Relaxed structures: Zr5SnGe2

In Zr5SnGe2, one Sn atom in 4 was replaced by Al, Zn or Ga. All runs used one cell of 32 atoms, in which the atoms and the lattice relaxed.

Zr5SnGe2 (Fmmm), relaxed in r2SCAN:
{"group": "Fmmm", "cell": {"a": 10.203, "b": 10.204, "c": 12.765}, "sites": [["Ge", "8g", 0.1377, 0, 0.5], ["Ge", "8h", 0, 0.1379, 0], ["Sn", "8f", 0.25, 0.25, 0.25], ["Zr", "8e", 0.25, 0.25, 0], ["Zr", "16m", 0, 0.1593, 0.3537], ["Zr", "16n", 0.1596, 0, 0.1462]]}

Zr5SnGe2 (Fmmm), relaxed in PBEsol:
{"group": "Fmmm", "cell": {"a": 10.115, "b": 10.117, "c": 12.593}, "sites": [["Ge", "8g", 0.1375, 0, 0], ["Ge", "8h", 0, 0.1373, 0.5], ["Sn", "8f", 0.25, 0.25, 0.25], ["Zr", "8e", 0.25, 0.25, 0], ["Zr", "16m", 0, 0.1598, 0.1467], ["Zr", "16n", 0.1597, 0, 0.3532]]}

Zr5SnGe2 (Fmmm), relaxed in r2SCAN+SOC:
{"group": "Fmmm", "cell": {"a": 10.203, "b": 10.204, "c": 12.759}, "sites": [["Ge", "8g", 0.1378, 0, 0.5], ["Ge", "8h", 0, 0.138, 0], ["Sn", "8f", 0.25, 0.25, 0.25], ["Zr", "8e", 0.25, 0.25, 0], ["Zr", "16m", 0, 0.1592, 0.3536], ["Zr", "16n", 0.1595, 0, 0.1463]]}

Zr5SnGe2 (Fmmm), relaxed in HSE12s:
{"group": "Fmmm", "cell": {"a": 10.165, "b": 10.166, "c": 12.754}, "sites": [["Ge", "8g", 0.1375, 0, 0.5], ["Ge", "8h", 0, 0.1377, 0], ["Sn", "8f", 0.25, 0.25, 0.25], ["Zr", "8e", 0.25, 0.25, 0], ["Zr", "16m", 0, 0.1592, 0.3537], ["Zr", "16n", 0.1595, 0, 0.1462]]}

Zr5SnGe2 (Fmmm), relaxed in HSE06:
{"group": "Fmmm", "cell": {"a": 10.172, "b": 10.173, "c": 12.716}, "sites": [["Ge", "8g", 0.138, 0, 0], ["Ge", "8h", 0, 0.1378, 0.5], ["Sn", "8f", 0.25, 0.25, 0.25], ["Zr", "8e", 0.25, 0.25, 0], ["Zr", "16m", 0, 0.1592, 0.1466], ["Zr", "16n", 0.1589, 0, 0.3533]]}

Al substituting for Sn in Zr5SnGe2 (Fmmm), 1 in 4, relaxed in r2SCAN:
{"group": "C222", "cell": {"a": 10.187, "b": 12.732, "c": 10.189}, "sites": [["Al", "2b", 0, 0.5, 0], ["Ge", "4k", 0.25, 0.25, 0.6135], ["Ge", "4k", 0.25, 0.25, 0.8886], ["Ge", "8l", 0.1126, 0.2491, 0.2497], ["Sn", "2a", 0, 0, 0], ["Sn", "2c", 0, 0.5, 0.5], ["Sn", "2d", 0, 0, 0.5], ["Zr", "4g", 0, 0.25, 0], ["Zr", "4h", 0, 0.2505, 0.5], ["Zr", "8l", 0.0891, 0.3974, 0.7552], ["Zr", "8l", 0.0908, 0.1034, 0.7498], ["Zr", "8l", 0.2449, 0.3983, 0.0907], ["Zr", "8l", 0.2497, 0.1041, 0.4097]]}

Al substituting for Sn in Zr5SnGe2 (Fmmm), 1 in 4, relaxed in PBEsol:
{"group": "C222", "cell": {"a": 10.103, "b": 12.558, "c": 10.1}, "sites": [["Al", "2b", 0, 0.5, 0], ["Ge", "4k", 0.25, 0.25, 0.6139], ["Ge", "4k", 0.25, 0.25, 0.8882], ["Ge", "8l", 0.113, 0.2492, 0.2497], ["Sn", "2a", 0, 0, 0], ["Sn", "2c", 0, 0.5, 0.5], ["Sn", "2d", 0, 0, 0.5], ["Zr", "4g", 0, 0.2502, 0], ["Zr", "4h", 0, 0.2505, 0.5], ["Zr", "8l", 0.0891, 0.3978, 0.7546], ["Zr", "8l", 0.0905, 0.103, 0.7499], ["Zr", "8l", 0.2456, 0.3987, 0.0903], ["Zr", "8l", 0.2498, 0.1035, 0.41]]}

Al substituting for Sn in Zr5SnGe2 (Fmmm), 1 in 4, relaxed in r2SCAN+SOC:
{"group": "C222", "cell": {"a": 10.187, "b": 12.727, "c": 10.188}, "sites": [["Al", "2b", 0, 0.5, 0], ["Ge", "4k", 0.25, 0.25, 0.6134], ["Ge", "4k", 0.25, 0.25, 0.8886], ["Ge", "8l", 0.1125, 0.2491, 0.2497], ["Sn", "2a", 0, 0, 0], ["Sn", "2c", 0, 0.5, 0.5], ["Sn", "2d", 0, 0, 0.5], ["Zr", "4g", 0, 0.2499, 0], ["Zr", "4h", 0, 0.2506, 0.5], ["Zr", "8l", 0.0892, 0.3974, 0.7552], ["Zr", "8l", 0.0909, 0.1034, 0.7498], ["Zr", "8l", 0.2449, 0.3983, 0.0907], ["Zr", "8l", 0.2497, 0.104, 0.4097]]}

Al substituting for Sn in Zr5SnGe2 (Fmmm), 1 in 4, relaxed in HSE06:
{"group": "C222", "cell": {"a": 10.159, "b": 12.685, "c": 10.157}, "sites": [["Al", "2b", 0, 0.5, 0], ["Ge", "4k", 0.25, 0.25, 0.6134], ["Ge", "4k", 0.25, 0.25, 0.8888], ["Ge", "8l", 0.1125, 0.2492, 0.2498], ["Sn", "2a", 0, 0, 0], ["Sn", "2c", 0, 0.5, 0.5], ["Sn", "2d", 0, 0, 0.5], ["Zr", "4g", 0, 0.2496, 0], ["Zr", "4h", 0, 0.2505, 0.5], ["Zr", "8l", 0.0896, 0.3976, 0.7551], ["Zr", "8l", 0.0912, 0.1032, 0.7497], ["Zr", "8l", 0.2451, 0.3986, 0.0913], ["Zr", "8l", 0.2496, 0.1037, 0.4092]]}

Zn substituting for Sn in Zr5SnGe2 (Fmmm), 1 in 4, relaxed in r2SCAN:
{"group": "C222", "cell": {"a": 10.178, "b": 12.707, "c": 10.179}, "sites": [["Ge", "4k", 0.25, 0.25, 0.6141], ["Ge", "4k", 0.25, 0.25, 0.889], ["Ge", "8l", 0.1126, 0.2485, 0.2494], ["Sn", "2a", 0, 0, 0], ["Sn", "2c", 0, 0.5, 0.5], ["Sn", "2d", 0, 0, 0.5], ["Zn", "2b", 0, 0.5, 0], ["Zr", "4g", 0, 0.2493, 0], ["Zr", "4h", 0, 0.2506, 0.5], ["Zr", "8l", 0.0887, 0.3979, 0.7565], ["Zr", "8l", 0.0917, 0.1031, 0.7498], ["Zr", "8l", 0.2436, 0.399, 0.0906], ["Zr", "8l", 0.2498, 0.104, 0.4091]]}

Zn substituting for Sn in Zr5SnGe2 (Fmmm), 1 in 4, relaxed in PBEsol:
{"group": "C222", "cell": {"a": 10.091, "b": 12.537, "c": 10.091}, "sites": [["Ge", "4k", 0.25, 0.25, 0.6144], ["Ge", "4k", 0.25, 0.25, 0.8887], ["Ge", "8l", 0.113, 0.2485, 0.2493], ["Sn", "2a", 0, 0, 0], ["Sn", "2c", 0, 0.5, 0.5], ["Sn", "2d", 0, 0, 0.5], ["Zn", "2b", 0, 0.5, 0], ["Zr", "4g", 0, 0.2497, 0], ["Zr", "4h", 0, 0.2505, 0.5], ["Zr", "8l", 0.0884, 0.3984, 0.7561], ["Zr", "8l", 0.0915, 0.1024, 0.7498], ["Zr", "8l", 0.2438, 0.3996, 0.0902], ["Zr", "8l", 0.2499, 0.1034, 0.4094]]}

Zn substituting for Sn in Zr5SnGe2 (Fmmm), 1 in 4, relaxed in r2SCAN+SOC:
{"group": "C222", "cell": {"a": 10.177, "b": 12.704, "c": 10.179}, "sites": [["Ge", "4k", 0.25, 0.25, 0.614], ["Ge", "4k", 0.25, 0.25, 0.8889], ["Ge", "8l", 0.1125, 0.2485, 0.2494], ["Sn", "2a", 0, 0, 0], ["Sn", "2c", 0, 0.5, 0.5], ["Sn", "2d", 0, 0, 0.5], ["Zn", "2b", 0, 0.5, 0], ["Zr", "4g", 0, 0.2493, 0], ["Zr", "4h", 0, 0.2506, 0.5], ["Zr", "8l", 0.0889, 0.398, 0.7564], ["Zr", "8l", 0.0917, 0.103, 0.7497], ["Zr", "8l", 0.2437, 0.399, 0.0906], ["Zr", "8l", 0.2497, 0.1039, 0.4091]]}

Zn substituting for Sn in Zr5SnGe2 (Fmmm), 1 in 4, relaxed in HSE06:
{"group": "C222", "cell": {"a": 10.154, "b": 12.666, "c": 10.153}, "sites": [["Ge", "4k", 0.25, 0.25, 0.6139], ["Ge", "4k", 0.25, 0.25, 0.8892], ["Ge", "8l", 0.1124, 0.2486, 0.2495], ["Sn", "2a", 0, 0, 0], ["Sn", "2c", 0, 0.5, 0.5], ["Sn", "2d", 0, 0, 0.5], ["Zn", "2b", 0, 0.5, 0], ["Zr", "4g", 0, 0.249, 0], ["Zr", "4h", 0, 0.2504, 0.5], ["Zr", "8l", 0.0894, 0.3979, 0.7557], ["Zr", "8l", 0.092, 0.1028, 0.7496], ["Zr", "8l", 0.2444, 0.3991, 0.0914], ["Zr", "8l", 0.2497, 0.1037, 0.4087]]}

Ga substituting for Sn in Zr5SnGe2 (Fmmm), 1 in 4, relaxed in r2SCAN:
{"group": "C222", "cell": {"a": 10.178, "b": 12.707, "c": 10.178}, "sites": [["Ga", "2b", 0, 0.5, 0], ["Ge", "4k", 0.25, 0.25, 0.6138], ["Ge", "4k", 0.25, 0.25, 0.8887], ["Ge", "8l", 0.1127, 0.2489, 0.2495], ["Sn", "2a", 0, 0, 0], ["Sn", "2c", 0, 0.5, 0.5], ["Sn", "2d", 0, 0, 0.5], ["Zr", "4g", 0, 0.25, 0], ["Zr", "4h", 0, 0.2505, 0.5], ["Zr", "8l", 0.0889, 0.3978, 0.7561], ["Zr", "8l", 0.0912, 0.1032, 0.7501], ["Zr", "8l", 0.2442, 0.3988, 0.0903], ["Zr", "8l", 0.2499, 0.1039, 0.4093]]}

Ga substituting for Sn in Zr5SnGe2 (Fmmm), 1 in 4, relaxed in PBEsol:
{"group": "C222", "cell": {"a": 10.092, "b": 12.536, "c": 10.089}, "sites": [["Ga", "2b", 0, 0.5, 0], ["Ge", "4k", 0.25, 0.25, 0.6142], ["Ge", "4k", 0.25, 0.25, 0.8883], ["Ge", "8l", 0.1132, 0.2489, 0.2494], ["Sn", "2a", 0, 0, 0], ["Sn", "2c", 0, 0.5, 0.5], ["Sn", "2d", 0, 0, 0.5], ["Zr", "4g", 0, 0.2502, 0], ["Zr", "4h", 0, 0.2504, 0.5], ["Zr", "8l", 0.0886, 0.3982, 0.7558], ["Zr", "8l", 0.091, 0.1027, 0.7501], ["Zr", "8l", 0.2444, 0.3993, 0.0899], ["Zr", "8l", 0.2499, 0.1033, 0.4096]]}

Ga substituting for Sn in Zr5SnGe2 (Fmmm), 1 in 4, relaxed in r2SCAN+SOC:
{"group": "C222", "cell": {"a": 10.177, "b": 12.704, "c": 10.177}, "sites": [["Ga", "2b", 0, 0.5, 0], ["Ge", "4k", 0.25, 0.25, 0.6138], ["Ge", "4k", 0.25, 0.25, 0.8887], ["Ge", "8l", 0.1127, 0.2489, 0.2495], ["Sn", "2a", 0, 0, 0], ["Sn", "2c", 0, 0.5, 0.5], ["Sn", "2d", 0, 0, 0.5], ["Zr", "4g", 0, 0.2499, 0], ["Zr", "4h", 0, 0.2505, 0.5], ["Zr", "8l", 0.0889, 0.3979, 0.7561], ["Zr", "8l", 0.0913, 0.1032, 0.7501], ["Zr", "8l", 0.2442, 0.3988, 0.0903], ["Zr", "8l", 0.2499, 0.1038, 0.4092]]}

Ga substituting for Sn in Zr5SnGe2 (Fmmm), 1 in 4, relaxed in HSE12s:
{"group": "C222", "cell": {"a": 10.145, "b": 12.697, "c": 10.145}, "sites": [["Ga", "2b", 0, 0.5, 0], ["Ge", "4k", 0.25, 0.25, 0.6139], ["Ge", "4k", 0.25, 0.25, 0.8884], ["Ge", "8l", 0.113, 0.249, 0.2496], ["Sn", "2a", 0, 0, 0], ["Sn", "2c", 0, 0.5, 0.5], ["Sn", "2d", 0, 0, 0.5], ["Zr", "4g", 0, 0.2497, 0], ["Zr", "4h", 0, 0.2505, 0.5], ["Zr", "8l", 0.0891, 0.3976, 0.7556], ["Zr", "8l", 0.0912, 0.1033, 0.7499], ["Zr", "8l", 0.2447, 0.3986, 0.0906], ["Zr", "8l", 0.2497, 0.1038, 0.4091]]}

Ga substituting for Sn in Zr5SnGe2 (Fmmm), 1 in 4, relaxed in HSE06:
{"group": "C222", "cell": {"a": 10.151, "b": 12.662, "c": 10.149}, "sites": [["Ga", "2b", 0, 0.5, 0], ["Ge", "4k", 0.25, 0.25, 0.6137], ["Ge", "4k", 0.25, 0.25, 0.8888], ["Ge", "8l", 0.1127, 0.249, 0.2496], ["Sn", "2a", 0, 0, 0], ["Sn", "2c", 0, 0.5, 0.5], ["Sn", "2d", 0, 0, 0.5], ["Zr", "4g", 0, 0.2497, 0], ["Zr", "4h", 0, 0.2504, 0.5], ["Zr", "8l", 0.0893, 0.3979, 0.7558], ["Zr", "8l", 0.0915, 0.103, 0.75], ["Zr", "8l", 0.2445, 0.399, 0.0909], ["Zr", "8l", 0.2498, 0.1035, 0.4088]]}
